Orthorhombic Sc6GaN7 from first principles

The starting structure is that of ScN (Fm-3m), with 1/7 of the Sc replaced by Ga in one ordered arrangement.

How was it computed?
PBEsol: plane-wave DFT (VASP), gave the structure
SevenNet-l3i5: machine-learned potential, relaxed for itself

Computing times, on virtual CPUs of a shared server
Method | k-points | One run
PBEsol (VASP) | 8×8×8 | 3.4 min on 6 CPUs
SevenNet-l3i5 | n/a | 1.3 s on 1 CPU
One run is the wall time to compute the 14-atom cell from scratch, at fixed geometry with those k-points, plus any analysis of its bands, orbitals and charges, which differs between methods.

What does the calculation predict?
Property | PBEsol | SevenNet-l3i5
Band gap (eV) | 0.15 | n/a
Formation energy (eV/atom) | −1.794 | −1.669
Volume per atom (Å³) | 10.97 | 11.32
Bulk modulus (GPa) | n/a | 199

What is known of its stability?
At 0 K, SevenNet-l3i5 finds no imaginary vibration in a supercell of 56 atoms.

Where are the atoms?
The crystal is orthorhombic (Immm). Its primitive cell in POSCAR format:
Sc6GaN7
1.0
0 -3.1423 0
-4.4665 0 0
2.2333 1.5712 -10.9434
N Sc Ga
7 6 1
Direct
0 0.5 0
0.4314 0.9314 0.8628
0.8581 0.3581 0.7161
0.2866 0.7866 0.5731
0.7134 0.2134 0.4269
0.1419 0.6419 0.2839
0.5686 0.0686 0.1372
0.4305 0.4305 0.8609
0.8589 0.8589 0.7179
0.2861 0.2861 0.5722
0.7139 0.7139 0.4278
0.1411 0.1411 0.2821
0.5695 0.5695 0.1391
0 0 0

Sc has 6 N at 2.19 to 2.24 Å; Ga has 6 N at 2.17 to 2.23 Å.